Relaxed structures: Ca3Mg2Zn2

The outermost plane of Mg on both faces of a (100) film of Ca3Mg2Zn2 was replaced by Al, Cd or In. The film has 14 atoms in its cell. They relaxed, at the in-plane lattice that an earlier step gave it.

A (100) film of Ca3Mg2Zn2, about 11 Å thick (on the ordered crystal's own axes), relaxed in PBEsol:
14
Lattice="4.5419 0 0 0 7.4107 0 0 0 22.5247" pbc="T T F"
Mg 0 0.573 6.681
Ca 0 4.043 7.109
Zn 2.271 1.966 7.606
Ca 2.271 6.537 8.569
Zn 2.271 3.703 9.394
Ca 0 1.648 9.985
Mg 0 5.124 10.553
Mg 2.271 7.281 11.972
Ca 2.271 3.346 12.539
Zn 0 1.291 13.131
Ca 0 5.868 13.956
Zn 0 3.028 14.918
Ca 2.271 0.951 15.415
Mg 2.271 4.421 15.844

A (100) film of Ca3Mg2Zn2, about 11 Å thick (on the ordered crystal's own axes), relaxed in r2SCAN:
14
Lattice="4.5419 0 0 0 7.4107 0 0 0 22.5247" pbc="T T F"
Mg 0 0.673 6.604
Ca 0 4.137 7.012
Zn 2.271 2.071 7.532
Ca 2.271 6.609 8.505
Zn 2.271 3.753 9.364
Ca 0 1.683 9.972
Mg 0 5.168 10.533
Mg 2.271 7.237 11.992
Ca 2.271 3.311 12.553
Zn 0 1.242 13.161
Ca 0 5.796 14.019
Zn 0 2.923 14.993
Ca 2.271 0.857 15.513
Mg 2.271 4.321 15.92

A (100) film of Ca3Mg2Zn2, about 11 Å thick (on the ordered crystal's own axes), with Al for the outermost Mg, relaxed in PBEsol:
14
Lattice="4.5419 0 0 0 7.4107 0 0 0 22.1637" pbc="T T F"
Al 0 0.819 6.892
Ca 0 4.006 6.908
Zn 2.271 1.992 7.347
Ca 2.271 6.592 8.244
Zn 2.271 3.736 9.145
Ca 0 1.64 9.893
Mg 0 5.2 10.349
Mg 2.271 7.205 11.814
Ca 2.271 3.355 12.271
Zn 0 1.258 13.018
Ca 0 5.813 13.92
Zn 0 3.003 14.816
Ca 2.271 0.988 15.256
Al 2.271 4.175 15.272

A (100) film of Ca3Mg2Zn2, about 11 Å thick (on the ordered crystal's own axes), with Al for the outermost Mg, relaxed in r2SCAN:
14
Lattice="4.5419 0 0 0 7.4107 0 0 0 22.1637" pbc="T T F"
Al 0 0.848 6.812
Ca 0 4.03 6.795
Zn 2.271 2.01 7.25
Ca 2.271 6.605 8.183
Zn 2.271 3.714 9.088
Ca 0 1.627 9.882
Mg 0 5.211 10.329
Mg 2.271 7.194 11.835
Ca 2.271 3.367 12.281
Zn 0 1.28 13.076
Ca 0 5.8 13.981
Zn 0 2.985 14.914
Ca 2.271 0.964 15.369
Al 2.271 4.146 15.352

A (100) film of Ca3Mg2Zn2, about 11 Å thick (on the ordered crystal's own axes), with Cd for the outermost Mg, relaxed in PBEsol:
14
Lattice="4.5419 0 0 0 7.4107 0 0 0 22.1637" pbc="T T F"
Cd 0 0.651 6.766
Ca 0 4.057 6.915
Zn 2.271 2.038 7.435
Ca 2.271 6.567 8.321
Zn 2.271 3.758 9.222
Ca 0 1.667 9.828
Mg 0 5.173 10.379
Mg 2.271 7.232 11.785
Ca 2.271 3.327 12.335
Zn 0 1.236 12.942
Ca 0 5.838 13.842
Zn 0 2.956 14.729
Ca 2.271 0.938 15.249
Cd 2.271 4.343 15.397

A (100) film of Ca3Mg2Zn2, about 11 Å thick (on the ordered crystal's own axes), with Cd for the outermost Mg, relaxed in r2SCAN:
14
Lattice="4.5419 0 0 0 7.4107 0 0 0 22.1637" pbc="T T F"
Cd 0 0.712 6.678
Ca 0 4.133 6.806
Zn 2.271 2.129 7.365
Ca 2.271 6.62 8.258
Zn 2.271 3.794 9.199
Ca 0 1.692 9.81
Mg 0 5.205 10.366
Mg 2.271 7.2 11.797
Ca 2.271 3.302 12.354
Zn 0 1.2 12.965
Ca 0 5.785 13.906
Zn 0 2.866 14.799
Ca 2.271 0.861 15.358
Cd 2.271 4.282 15.486

A (100) film of Ca3Mg2Zn2, about 11 Å thick (on the ordered crystal's own axes), with In for the outermost Mg, relaxed in PBEsol:
14
Lattice="4.5419 0 0 0 7.4107 0 0 0 22.1637" pbc="T T F"
In 0 0.657 6.709
Ca 0 4.05 6.888
Zn 2.271 2.051 7.407
Ca 2.271 6.567 8.274
Zn 2.271 3.756 9.208
Ca 0 1.67 9.854
Mg 0 5.196 10.369
Mg 2.271 7.209 11.795
Ca 2.271 3.324 12.31
Zn 0 1.238 12.956
Ca 0 5.838 13.89
Zn 0 2.944 14.757
Ca 2.271 0.944 15.276
In 2.271 4.337 15.455

A (100) film of Ca3Mg2Zn2, about 11 Å thick (on the ordered crystal's own axes), with In for the outermost Mg, relaxed in r2SCAN:
14
Lattice="4.5419 0 0 0 7.4107 0 0 0 22.1637" pbc="T T F"
In 0 0.715 6.594
Ca 0 4.116 6.752
Zn 2.271 2.128 7.323
Ca 2.271 6.607 8.186
Zn 2.271 3.781 9.182
Ca 0 1.674 9.836
Mg 0 5.24 10.355
Mg 2.271 7.165 11.809
Ca 2.271 3.32 12.327
Zn 0 1.213 12.982
Ca 0 5.798 13.978
Zn 0 2.866 14.841
Ca 2.271 0.879 15.412
In 2.271 4.279 15.569
